Relaxed structures from a DFT study of F on N's site in BN (F-43m)

They can include metastable forms, forms that only their symmetry keeps from distorting, and reference structures, such as a clean host or a free molecule. Many lattices were held, and may come from another functional.

A supercell with the defect (32 B, 1 F and 31 N atoms, charge +1, net moment 1 μB), relaxed in r2SCAN:
64
Lattice="0 7.2267 0 -7.2267 0 0 0 0 7.2267" pbc="T T T"
B -3.611 0.002 0.003
B -7.224 3.616 0.003
N -2.708 0.903 0.903
N -4.508 2.718 0.899
N -0.899 2.706 0.91
N -6.324 4.518 0.903
N -2.714 4.513 0.904
N -4.52 6.327 0.91
N -0.917 6.309 0.902
F -6.232 0.994 0.995
B -3.605 1.805 1.806
B -5.422 3.622 1.806
B -1.818 3.624 1.814
B -3.602 5.409 1.814
B -0.002 5.42 1.802
B -1.807 7.224 1.802
B -0.12 1.937 1.938
B -5.289 7.106 1.938
N -4.508 0.898 2.719
N -0.899 0.91 2.707
N -6.328 2.718 2.719
N -2.713 2.71 2.711
N -4.516 4.514 2.711
N -0.903 4.521 2.71
N -6.317 6.327 2.707
N -2.706 6.324 2.71
B -7.224 0.002 3.616
B -5.422 1.805 3.623
B -1.818 1.814 3.625
B -3.612 3.614 3.615
B -0.006 3.626 3.627
B -5.413 5.409 3.625
B -1.806 5.421 3.612
B -3.6 7.22 3.627
N -6.324 0.903 4.519
N -2.714 0.903 4.513
N -4.516 2.71 4.514
N -0.903 2.709 4.521
N -6.323 4.513 4.513
N -2.71 4.517 4.517
N -4.517 6.324 4.521
N -0.903 6.323 4.506
B -3.602 1.814 5.409
B -0.002 1.801 5.42
B -5.413 3.624 5.409
B -1.806 3.611 5.421
B -3.615 5.421 5.421
B -0.005 5.407 5.408
B -5.426 7.224 5.42
B -1.819 7.221 5.408
N -4.52 0.91 6.328
N -0.917 0.901 6.31
N -6.317 2.706 6.328
N -2.706 2.709 6.324
N -4.517 4.521 6.324
N -0.903 4.506 6.324
N -6.326 6.309 6.31
N -2.721 6.323 6.324
B -0.192 7.035 7.036
B -5.289 1.937 7.107
B -1.807 1.801 7.225
B -3.6 3.626 7.221
B -5.426 5.42 7.225
B -1.819 5.407 7.222

A supercell with the defect (108 B, 1 F and 107 N atoms, charge +1, net moment 1 μB), relaxed in r2SCAN:
216
Lattice="0 10.84 0 -10.84 0 0 0 0 10.84" pbc="T T T"
B -7.219 0.004 0.004
B -10.836 3.621 0.004
B -1.808 5.42 -0.001
B -5.42 9.032 -0.001
N -6.322 0.904 0.904
N -2.71 0.901 0.902
N -8.118 2.722 0.897
N -4.516 2.71 0.903
N -0.9 2.707 0.911
N -9.936 4.518 0.904
N -6.318 4.522 0.903
N -2.712 4.517 0.904
N -8.13 6.324 0.903
N -4.518 6.322 0.903
N -0.904 6.322 0.903
N -9.939 8.13 0.902
N -6.323 8.128 0.904
N -2.72 8.12 0.902
N -8.133 9.94 0.911
N -4.518 9.936 0.903
N -0.92 9.92 0.898
F -9.839 1.001 1.001
B -7.212 1.806 1.806
B -3.617 1.807 1.807
B -9.034 3.628 1.806
B -5.417 3.615 1.807
B -1.824 3.63 1.816
B -7.225 5.423 1.807
B -3.616 5.423 1.808
B -0.003 5.426 1.809
B -9.033 7.224 1.807
B -5.417 7.224 1.808
B -1.81 7.224 1.805
B -7.21 9.016 1.816
B -3.616 9.03 1.805
B -0.003 9.027 1.799
B -5.414 10.837 1.809
B -1.813 10.837 1.799
B -0.122 1.941 1.941
B -8.899 10.718 1.941
N -8.118 0.897 2.722
N -4.516 0.903 2.71
N -0.9 0.911 2.707
N -9.943 2.722 2.722
N -6.324 2.709 2.709
N -2.714 2.712 2.713
N -8.131 4.516 2.709
N -4.518 4.517 2.711
N -0.907 4.522 2.714
N -9.937 6.324 2.71
N -6.323 6.322 2.711
N -2.711 6.324 2.711
N -8.128 8.126 2.713
N -4.516 8.129 2.711
N -0.901 8.132 2.707
N -9.929 9.94 2.707
N -6.318 9.933 2.714
N -2.708 9.939 2.707
B -10.836 0.004 3.621
B -9.034 1.806 3.628
B -5.417 1.807 3.615
B -1.824 1.816 3.63
B -7.226 3.614 3.614
B -3.618 3.618 3.617
B -0.008 3.636 3.636
B -9.033 5.423 3.615
B -5.42 5.42 3.615
B -1.811 5.426 3.617
B -7.222 7.222 3.617
B -3.613 7.227 3.614
B -0.001 7.226 3.613
B -9.024 9.016 3.63
B -5.414 9.029 3.617
B -1.806 9.034 3.61
B -7.204 10.832 3.636
B -3.614 10.839 3.613
N -9.936 0.904 4.518
N -6.318 0.903 4.522
N -2.712 0.904 4.518
N -8.131 2.709 4.516
N -4.518 2.711 4.517
N -0.907 2.714 4.522
N -9.937 4.522 4.522
N -6.324 4.516 4.516
N -2.712 4.518 4.518
N -8.13 6.322 4.517
N -4.517 6.323 4.517
N -0.904 6.325 4.516
N -9.936 8.128 4.518
N -6.322 8.128 4.518
N -2.709 8.131 4.514
N -8.126 9.933 4.522
N -4.515 9.936 4.516
N -0.9 9.94 4.511
B -1.808 0 5.42
B -7.225 1.807 5.423
B -3.616 1.808 5.422
B -0.003 1.809 5.426
B -9.033 3.615 5.423
B -5.42 3.615 5.42
B -1.811 3.617 5.426
B -7.225 5.42 5.42
B -3.615 5.421 5.421
B -0.002 5.424 5.424
B -9.032 7.224 5.422
B -5.419 7.225 5.421
B -1.808 7.227 5.419
B -7.223 9.029 5.426
B -3.613 9.032 5.419
B 0 9.032 5.42
B -9.031 10.837 5.426
B -5.416 10.838 5.424
N -8.13 0.903 6.324
N -4.518 0.903 6.322
N -0.904 0.903 6.322
N -9.937 2.71 6.324
N -6.323 2.711 6.322
N -2.711 2.71 6.324
N -8.13 4.517 6.322
N -4.517 4.517 6.323
N -0.904 4.516 6.325
N -9.937 6.322 6.322
N -6.323 6.323 6.323
N -2.711 6.323 6.323
N -8.13 8.129 6.324
N -4.517 8.129 6.323
N -0.905 8.128 6.319
N -9.937 9.936 6.322
N -6.324 9.936 6.325
N -2.712 9.935 6.319
B -9.033 1.807 7.223
B -5.417 1.808 7.223
B -1.81 1.806 7.224
B -7.222 3.618 7.222
B -3.613 3.614 7.227
B -0.001 3.613 7.226
B -9.032 5.423 7.223
B -5.419 5.421 7.225
B -1.808 5.419 7.227
B -7.226 7.227 7.227
B -3.615 7.225 7.225
B -0.002 7.221 7.221
B -9.034 9.03 7.224
B -5.421 9.032 7.227
B -1.811 9.029 7.219
B -7.227 10.839 7.226
B -3.619 10.838 7.221
B -0.004 10.836 7.221
N -9.939 0.901 8.13
N -6.323 0.904 8.128
N -2.72 0.901 8.12
N -8.128 2.712 8.126
N -4.516 2.71 8.129
N -0.901 2.707 8.133
N -9.936 4.517 8.128
N -6.322 4.518 8.128
N -2.709 4.514 8.131
N -8.13 6.324 8.129
N -4.517 6.323 8.129
N -0.905 6.319 8.128
N -9.939 8.12 8.12
N -6.326 8.131 8.131
N -2.713 8.127 8.127
N -8.133 9.939 8.133
N -4.521 9.935 8.128
N -0.909 9.931 8.119
B -5.42 0 9.032
B -7.21 1.816 9.016
B -3.616 1.806 9.03
B -0.003 1.799 9.027
B -9.024 3.63 9.016
B -5.414 3.617 9.029
B -1.806 3.61 9.034
B -7.223 5.426 9.029
B -3.613 5.419 9.031
B 0 5.42 9.032
B -9.034 7.224 9.03
B -5.421 7.227 9.031
B -1.811 7.219 9.029
B -7.23 9.034 9.034
B -3.621 9.029 9.029
B -0.009 9.011 9.011
B -9.041 10.837 9.027
B -1.829 10.831 9.011
N -8.133 0.911 9.94
N -4.518 0.903 9.936
N -0.92 0.898 9.92
N -9.929 2.707 9.94
N -6.318 2.714 9.934
N -2.708 2.707 9.939
N -8.126 4.522 9.934
N -4.515 4.516 9.936
N -0.9 4.511 9.94
N -9.937 6.322 9.936
N -6.324 6.325 9.936
N -2.712 6.319 9.936
N -8.133 8.132 9.939
N -4.521 8.128 9.936
N -0.909 8.118 9.931
N -9.942 9.92 9.92
N -6.329 9.94 9.94
N -2.722 9.931 9.931
B -0.192 10.648 10.647
B -8.899 1.941 10.718
B -5.414 1.809 10.837
B -1.813 1.799 10.837
B -7.204 3.636 10.832
B -3.614 3.613 10.838
B -9.031 5.426 10.837
B -5.416 5.424 10.838
B -7.227 7.226 10.838
B -3.619 7.221 10.838
B -0.004 7.221 10.836
B -9.041 9.027 10.837
B -1.829 9.011 10.831
B -3.619 10.836 10.836

A supercell with the defect (32 B, 1 F and 31 N atoms, charge +1, net moment 1 μB), relaxed in HSE06 with r2SCAN's correction to the forces for the k-mesh:
64
Lattice="0 7.1949 0 -7.1949 0 0 0 0 7.1949" pbc="T T T"
N -2.7 0.897 0.9
F -6.203 0.992 0.861
N -4.492 2.703 0.896
N -0.906 2.701 0.903
N -6.298 4.495 0.9
N -2.702 4.493 0.9
N -4.494 6.289 0.903
N -0.907 6.288 0.896
B -1.8 0.001 1.794
B -3.593 1.799 1.796
B -5.396 3.602 1.796
B -1.812 3.61 1.804
B -7.194 5.395 1.794
B -3.585 5.383 1.804
B -0.148 1.953 1.945
B -5.241 7.046 1.946
N -4.492 0.893 2.706
N -0.9 0.903 2.697
N -6.301 2.703 2.706
N -2.704 2.696 2.7
N -4.498 4.49 2.7
N -0.901 4.501 2.698
N -6.292 6.295 2.697
N -2.694 6.294 2.698
B -7.192 0.003 3.596
B -5.398 1.797 3.601
B -1.811 1.806 3.608
B -3.598 3.597 3.598
B -0.006 3.61 3.609
B -5.389 5.384 3.608
B -1.798 5.397 3.595
B -3.584 7.189 3.609
N -6.298 0.897 4.498
N -2.701 0.897 4.497
N -4.499 2.696 4.494
N -0.902 2.696 4.502
N -6.297 4.494 4.497
N -2.7 4.495 4.497
N -4.499 6.293 4.502
N -0.901 6.294 4.489
B -5.398 0.001 5.393
B -7.194 1.797 5.393
B -3.589 1.804 5.386
B -5.391 3.606 5.386
B -1.8 3.596 5.396
B -3.599 5.395 5.396
B -0.006 5.383 5.381
B -1.812 7.188 5.381
N -4.496 0.903 6.294
N -0.909 0.894 6.289
N -6.292 2.699 6.294
N -2.697 2.695 6.296
N -4.5 4.498 6.296
N -0.902 4.488 6.295
N -6.301 6.286 6.289
N -2.707 6.293 6.296
B -0.172 7.023 7.023
B -5.292 1.903 7.096
B -3.595 0.002 7.194
B -1.802 1.796 7.194
B -7.193 3.6 7.194
B -3.588 3.606 7.188
B -5.399 5.392 7.194
B -1.812 5.383 7.186

A supercell with the defect (32 B, 1 F and 31 N atoms, charge +1, net moment 1 μB), relaxed in PBEsol with r2SCAN's correction to the forces for the k-mesh:
64
Lattice="0 7.2134 0 -7.2134 0 0 0 0 7.2134" pbc="T T T"
B -1.807 1.802 -0.001
B -5.411 5.407 -0.001
F -6.263 0.95 0.871
N -2.707 0.9 0.902
N -4.507 2.706 0.899
N -0.908 2.708 0.905
N -6.314 4.507 0.902
N -2.708 4.505 0.903
N -4.505 6.305 0.905
N -0.907 6.307 0.899
B -1.805 0.002 1.8
B -3.603 1.803 1.801
B -5.411 3.611 1.801
B -1.815 3.619 1.809
B -7.212 5.408 1.8
B -3.594 5.398 1.809
B -0.147 1.955 1.948
B -5.258 7.066 1.948
N -4.504 0.897 2.712
N -0.905 0.904 2.706
N -6.317 2.709 2.712
N -2.712 2.703 2.706
N -4.51 4.502 2.706
N -0.903 4.512 2.705
N -6.31 6.309 2.706
N -2.701 6.31 2.705
B -7.211 0.002 3.606
B -5.411 1.803 3.609
B -1.815 1.81 3.617
B -3.607 3.606 3.606
B -0.006 3.619 3.618
B -5.403 5.399 3.617
B -1.802 5.411 3.604
B -3.594 7.207 3.618
N -6.314 0.9 4.509
N -2.707 0.9 4.509
N -4.51 2.703 4.505
N -0.904 2.703 4.514
N -6.314 4.506 4.509
N -2.707 4.507 4.509
N -4.51 6.31 4.514
N -0.903 6.311 4.502
B -5.411 0.001 5.405
B -7.212 1.803 5.405
B -3.597 1.81 5.399
B -5.404 3.617 5.399
B -1.803 3.606 5.409
B -3.608 5.41 5.409
B -0.006 5.398 5.396
B -1.815 7.207 5.396
N -4.508 0.904 6.309
N -0.909 0.897 6.307
N -6.309 2.706 6.309
N -2.703 2.703 6.313
N -4.511 4.51 6.313
N -0.904 4.501 6.312
N -6.317 6.304 6.307
N -2.712 6.309 6.312
B -5.293 1.921 7.096
B -0.156 7.058 7.055
B -3.603 0.001 7.212
B -7.212 3.61 7.212
B -3.597 3.616 7.206
B -1.816 5.398 7.204
